Relaxed structures: SrNiRuGe2

In SrNiRuGe2, every Ni atom was replaced by Co, Cu or Pd. Each began in the structure of SrNiRuGe2, and the atoms and the lattice relaxed within its symmetry.

SrNiRuGe2 (I-4m2), relaxed in AM05 (VASP):
{"group": "I-4m2", "cell": {"a": 4.06, "c": 10.921}, "sites": [["Ge", "4e", 0, 0, 0.3666], ["Ni", "2c", 0, 0.5, 0.25], ["Ru", "2d", 0, 0.5, 0.75], ["Sr", "2a", 0, 0, 0]]}

SrNiRuGe2 (I-4m2), relaxed in GAM (VASP):
{"group": "I-4m2", "cell": {"a": 4.153, "c": 11.048}, "sites": [["Ge", "4e", 0, 0, 0.3667], ["Ni", "2c", 0, 0.5, 0.25], ["Ru", "2d", 0, 0.5, 0.75], ["Sr", "2a", 0, 0, 0]]}

SrNiRuGe2 (I-4m2), relaxed in r2SCAN+rVV10 (our DFT code):
{"group": "I-4m2", "cell": {"a": 4.068, "c": 11.036}, "sites": [["Ge", "4e", 0, 0, 0.3649], ["Ni", "2c", 0, 0.5, 0.25], ["Ru", "2d", 0, 0.5, 0.75], ["Sr", "2a", 0, 0, 0]]}

SrNiRuGe2 (I-4m2), relaxed in HSE06 (our DFT code):
{"group": "I-4m2", "cell": {"a": 4.083, "c": 11.027}, "sites": [["Ge", "4e", 0, 0, 0.3634], ["Ni", "2c", 0, 0.5, 0.25], ["Ru", "2d", 0, 0.5, 0.75], ["Sr", "2a", 0, 0, 0]]}

SrNiRuGe2 (I-4m2), relaxed in HISS (our DFT code):
{"group": "I-4m2", "cell": {"a": 4.075, "c": 10.945}, "sites": [["Ge", "4e", 0, 0, 0.3625], ["Ni", "2c", 0, 0.5, 0.25], ["Ru", "2d", 0, 0.5, 0.75], ["Sr", "2a", 0, 0, 0]]}

SrCoRuGe2 (I-4m2), relaxed in AM05 (VASP):
{"group": "I-4m2", "cell": {"a": 4.123, "c": 10.518}, "sites": [["Co", "2c", 0, 0.5, 0.25], ["Ge", "4e", 0, 0, 0.3623], ["Ru", "2d", 0, 0.5, 0.75], ["Sr", "2a", 0, 0, 0]]}

SrCoRuGe2 (I-4m2), relaxed in HISS (our DFT code):
{"group": "I-4m2", "cell": {"a": 4.186, "c": 10.388}, "sites": [["Co", "2c", 0, 0.5, 0.25], ["Ge", "4e", 0, 0, 0.353], ["Ru", "2d", 0, 0.5, 0.75], ["Sr", "2a", 0, 0, 0]]}

SrCuRuGe2 (I-4m2), relaxed in PBEsol (our DFT code):
{"group": "I-4m2", "cell": {"a": 4.095, "c": 10.955}, "sites": [["Cu", "2c", 0, 0.5, 0.25], ["Ge", "4e", 0, 0, 0.371], ["Ru", "2d", 0, 0.5, 0.75], ["Sr", "2a", 0, 0, 0]]}

SrCuRuGe2 (I-4m2), relaxed in AM05 (VASP):
{"group": "I-4m2", "cell": {"a": 4.1, "c": 10.951}, "sites": [["Cu", "2c", 0, 0.5, 0.25], ["Ge", "4e", 0, 0, 0.3706], ["Ru", "2d", 0, 0.5, 0.75], ["Sr", "2a", 0, 0, 0]]}

SrCuRuGe2 (I-4m2), relaxed in GAM (VASP):
{"group": "I-4m2", "cell": {"a": 4.204, "c": 11.096}, "sites": [["Cu", "2c", 0, 0.5, 0.25], ["Ge", "4e", 0, 0, 0.3717], ["Ru", "2d", 0, 0.5, 0.75], ["Sr", "2a", 0, 0, 0]]}

SrCuRuGe2 (I-4m2), relaxed in r2SCAN+rVV10 (our DFT code):
{"group": "I-4m2", "cell": {"a": 4.112, "c": 11.039}, "sites": [["Cu", "2c", 0, 0.5, 0.25], ["Ge", "4e", 0, 0, 0.3691], ["Ru", "2d", 0, 0.5, 0.75], ["Sr", "2a", 0, 0, 0]]}

SrCuRuGe2 (I-4m2), relaxed in HSE06 (our DFT code):
{"group": "I-4m2", "cell": {"a": 4.142, "c": 11.021}, "sites": [["Cu", "2c", 0, 0.5, 0.25], ["Ge", "4e", 0, 0, 0.3683], ["Ru", "2d", 0, 0.5, 0.75], ["Sr", "2a", 0, 0, 0]]}

SrCuRuGe2 (I-4m2), relaxed in HISS (our DFT code):
{"group": "I-4m2", "cell": {"a": 4.103, "c": 11.07}, "sites": [["Cu", "2c", 0, 0.5, 0.25], ["Ge", "4e", 0, 0, 0.3693], ["Ru", "2d", 0, 0.5, 0.75], ["Sr", "2a", 0, 0, 0]]}

SrPdRuGe2 (I-4m2), relaxed in AM05 (VASP):
{"group": "I-4m2", "cell": {"a": 4.176, "c": 10.803}, "sites": [["Ge", "4e", 0, 0, 0.3705], ["Pd", "2c", 0, 0.5, 0.25], ["Ru", "2d", 0, 0.5, 0.75], ["Sr", "2a", 0, 0, 0]]}

SrPdRuGe2 (I-4m2), relaxed in GAM (VASP):
{"group": "I-4m2", "cell": {"a": 4.283, "c": 10.96}, "sites": [["Ge", "4e", 0, 0, 0.3708], ["Pd", "2c", 0, 0.5, 0.25], ["Ru", "2d", 0, 0.5, 0.75], ["Sr", "2a", 0, 0, 0]]}

SrPdRuGe2 (I-4m2), relaxed in r2SCAN+rVV10 (our DFT code):
{"group": "I-4m2", "cell": {"a": 4.192, "c": 10.864}, "sites": [["Ge", "4e", 0, 0, 0.3696], ["Pd", "2c", 0, 0.5, 0.25], ["Ru", "2d", 0, 0.5, 0.75], ["Sr", "2a", 0, 0, 0]]}

SrPdRuGe2 (I-4m2), relaxed in HSE06 (our DFT code):
{"group": "I-4m2", "cell": {"a": 4.2, "c": 10.89}, "sites": [["Ge", "4e", 0, 0, 0.3683], ["Pd", "2c", 0, 0.5, 0.25], ["Ru", "2d", 0, 0.5, 0.75], ["Sr", "2a", 0, 0, 0]]}

SrPdRuGe2 (I-4m2), relaxed in HISS (our DFT code):
{"group": "I-4m2", "cell": {"a": 4.194, "c": 10.806}, "sites": [["Ge", "4e", 0, 0, 0.3679], ["Pd", "2c", 0, 0.5, 0.25], ["Ru", "2d", 0, 0.5, 0.75], ["Sr", "2a", 0, 0, 0]]}

SrPdRuGe2 (I-4m2), held on the lattice of SrNiRuGe2, relaxed in r2SCAN (our DFT code):
{"group": "I-4m2", "cell": {"a": 4.077, "c": 11.172}, "sites": [["Ge", "4e", 0, 0, 0.3702], ["Pd", "2c", 0, 0.5, 0.25], ["Ru", "2d", 0, 0.5, 0.75], ["Sr", "2a", 0, 0, 0]]}

SrPdRuGe2 (I-4m2), held on the lattice of SrNiRuGe2, relaxed in PBEsol (our DFT code):
{"group": "I-4m2", "cell": {"a": 4.06, "c": 10.902}, "sites": [["Ge", "4e", 0, 0, 0.3735], ["Pd", "2c", 0, 0.5, 0.25], ["Ru", "2d", 0, 0.5, 0.75], ["Sr", "2a", 0, 0, 0]]}

SrPdRuGe2 (I-4m2), held on the lattice of SrNiRuGe2, relaxed in AM05 (VASP):
{"group": "I-4m2", "cell": {"a": 4.06, "c": 10.921}, "sites": [["Ge", "4e", 0, 0, 0.373], ["Pd", "2c", 0, 0.5, 0.25], ["Ru", "2d", 0, 0.5, 0.75], ["Sr", "2a", 0, 0, 0]]}

SrPdRuGe2 (I-4m2), held on the lattice of SrNiRuGe2, relaxed in GAM (VASP):
{"group": "I-4m2", "cell": {"a": 4.153, "c": 11.048}, "sites": [["Ge", "4e", 0, 0, 0.3736], ["Pd", "2c", 0, 0.5, 0.25], ["Ru", "2d", 0, 0.5, 0.75], ["Sr", "2a", 0, 0, 0]]}

SrPdRuGe2 (I-4m2), held on the lattice of SrNiRuGe2, relaxed in r2SCAN+rVV10 (our DFT code):
{"group": "I-4m2", "cell": {"a": 4.068, "c": 11.035}, "sites": [["Ge", "4e", 0, 0, 0.3717], ["Pd", "2c", 0, 0.5, 0.25], ["Ru", "2d", 0, 0.5, 0.75], ["Sr", "2a", 0, 0, 0]]}

SrPdRuGe2 (I-4m2), held on the lattice of SrNiRuGe2, relaxed in HSE06 (our DFT code):
{"group": "I-4m2", "cell": {"a": 4.083, "c": 11.028}, "sites": [["Ge", "4e", 0, 0, 0.3702], ["Pd", "2c", 0, 0.5, 0.25], ["Ru", "2d", 0, 0.5, 0.75], ["Sr", "2a", 0, 0, 0]]}

SrPdRuGe2 (I-4m2), held on the lattice of SrNiRuGe2, relaxed in HISS (our DFT code):
{"group": "I-4m2", "cell": {"a": 4.075, "c": 10.946}, "sites": [["Ge", "4e", 0, 0, 0.3698], ["Pd", "2c", 0, 0.5, 0.25], ["Ru", "2d", 0, 0.5, 0.75], ["Sr", "2a", 0, 0, 0]]}
